Relaxed structures: In3Te4

In In3Te4, every In atom was replaced by Al or Ga. Each began in the structure of In3Te4, and the atoms and the lattice relaxed within its symmetry.

In3Te4 (Fd-3m), relaxed in PBEsol (our DFT code):
{"group": "Fd-3m", "origin": 2, "cell": {"a": 12.345}, "sites": [["In", "8b", 0.125, 0.125, 0.625], ["In", "16c", 0, 0, 0], ["Te", "32e", 0.0078, 0.0078, 0.2422]]}

In3Te4 (Fd-3m), relaxed in LDA (CP2K):
{"group": "Fd-3m", "origin": 2, "cell": {"a": 12.277}, "sites": [["In", "8b", 0.125, 0.125, 0.625], ["In", "16c", 0, 0, 0], ["Te", "32e", 0.0079, 0.0079, 0.2421]]}

Al3Te4 (Fd-3m), relaxed in PBEsol (our DFT code):
{"group": "Fd-3m", "origin": 2, "cell": {"a": 11.553}, "sites": [["Al", "8b", 0.125, 0.125, 0.625], ["Al", "16c", 0, 0, 0], ["Te", "32e", 0.0074, 0.0074, 0.2426]]}

Ga3Te4 (Fd-3m), relaxed in PBEsol (our DFT code):
{"group": "Fd-3m", "origin": 2, "cell": {"a": 11.638}, "sites": [["Ga", "8b", 0.125, 0.125, 0.625], ["Ga", "16c", 0, 0, 0], ["Te", "32e", 0.0069, 0.0069, 0.2431]]}

Ga3Te4 (Fd-3m), relaxed in LDA (CP2K):
{"group": "Fd-3m", "origin": 2, "cell": {"a": 11.589}, "sites": [["Ga", "8b", 0.125, 0.125, 0.625], ["Ga", "16c", 0, 0, 0], ["Te", "32e", 0.0069, 0.0069, 0.2431]]}

Al3Te4 (Fd-3m), held on the lattice of In3Te4, relaxed in PBEsol (our DFT code):
{"group": "Fd-3m", "origin": 2, "cell": {"a": 12.344}, "sites": [["Al", "8b", 0.125, 0.125, 0.625], ["Al", "16c", 0, 0, 0], ["Te", "32e", 0.0098, 0.0098, 0.2402]]}

Al3Te4 (Fd-3m), held on the lattice of In3Te4, relaxed in r2SCAN (our DFT code):
{"group": "Fd-3m", "origin": 2, "cell": {"a": 12.448}, "sites": [["Al", "8b", 0.125, 0.125, 0.625], ["Al", "16c", 0, 0, 0], ["Te", "32e", 0.0091, 0.0091, 0.2409]]}
